Crystal record: Ir2RhZn (Pmm2)

This crystal was derived from Ir2RhPt (Pmm2) by replacing Pt by Zn.

How was it computed?
The geometry is from r2SCAN (our DFT code, 500 eV cutoff) under symmetry constraints. Values from PBEsol (our DFT code) follow a separate relaxation.

Computing times, on virtual CPUs of a shared AMD EPYC server
Method | k-points | One run
r2SCAN (our DFT code) | 14×10×7 | 83 s on 1 CPU
PBEsol (our DFT code) | 14×10×7 | 55 s on 1 CPU
rMS-RPBEl (VASP) | 14×10×7 | not given
r2SCAN+SOC (our DFT code) | 14×10×7 | 2.4 min on 1 CPU
HSE06 (our DFT code) | 11×8×6 | 72 s on 4 CPUs
PBEsol+DMFT (w2dynamics) | 18×12×10 | not given
One run is the wall time to compute the 4-atom cell from scratch, at fixed geometry with those k-points, plus any analysis of its bands, orbitals and charges, which differs between methods. DMFT's k-points and times are for primitive cells, which can have fewer atoms, and one run covers its bands and all the iterations of its loop.

The plasma energy is the unscreened one, from the bands' slopes on the Fermi surface, which was sampled on a fine grid of its own, and not on the k-mesh. It is not the plasmon's energy, which is shifted by transitions between bands. Among metals that have been measured, Drude fits to optical data mostly come within 10% of such values for simple and noble metals. They are up to about 40% lower for transition metals and their compounds, and lower still for strongly correlated ones. The mean over directions is a root mean square. Spin-orbit coupling can matter with Ir: in tests on metals with 5d elements, it lowered the plasma energy by 5% typically and 17% at most. The product ρλ of resistivity and mean free path follows from the Fermi surface alone, which was sampled on a fine grid of its own, and not on the k-mesh. It assumes one mean free path λ for all electrons, and gives neither ρ nor λ by itself. The smaller it is, the less resistivity a thin film's or wire's surfaces add. As a guide to real films it is rough: among metals that have been measured, fits to resistivity against thickness match it for some, and are larger for most, at times tenfold. The mean over directions is a harmonic one. Spin-orbit coupling can matter with Ir: in tests on W and Pt, it raised ρλ by 10 to 25%. The resistivity is only the part that phonons cause in a perfect, ordered crystal, by the Boltzmann equation with harmonic phonons and no thermal expansion. In tests, half of 74 compounds measured 1.1 to 2 times r2SCAN's value, or 1.2 to 2.1 times PBEsol's, in part from their defects. A quarter measured more, carbides often several times as much, and a few about a third less than was computed. Spin-orbit coupling is left out, and can matter with Ir: in tests with Ta, W, Re, Ir and Pt, leaving it out put the resistivity 4 to 36% low. The mean over directions is the inverse of the mean conductivity, and is near a polycrystal's value.

What does the calculation predict?
Property | r2SCAN | PBEsol
Volume per atom (Å³) | 13.90 | 13.73
Resistivity from phonons at 300 K (mean over directions), in μΩ cm | 17.8 | 16.2
Drude plasma energy (mean over directions), in eV | 5.17 | 5.14
Resistivity times mean free path, ρλ (mean over directions), in 10⁻¹⁶ Ω m² | 8.58 | 8.44

It has no band gap in r2SCAN, and the states at the Fermi level are mainly Ir d and Rh d. It has none in HSE06 either. Dynamical mean-field theory (PBEsol+DMFT in w2dynamics; U = 4.5 eV and J = 0.67 eV on Rh d) describes the paramagnet at 600 K. Such results depend on U and J. The paramagnet is a Fermi liquid. It has a mass enhancement of 1.1 and no large unscreened d moment.

What is known of its stability?
At 0 K, r2SCAN finds no imaginary vibration in a supercell of 160 atoms.

Where are the atoms?
The crystal is orthorhombic (Pmm2). Its primitive cell in POSCAR format:
Ir2RhZn
1.0
2.73 0 0
0 3.7791 0
0 0 5.3899
Rh Ir Zn
1 2 1
Direct
0 0 0.9896
0 0 0.4881
0.5 0.5 0.2497
0.5 0.5 0.7503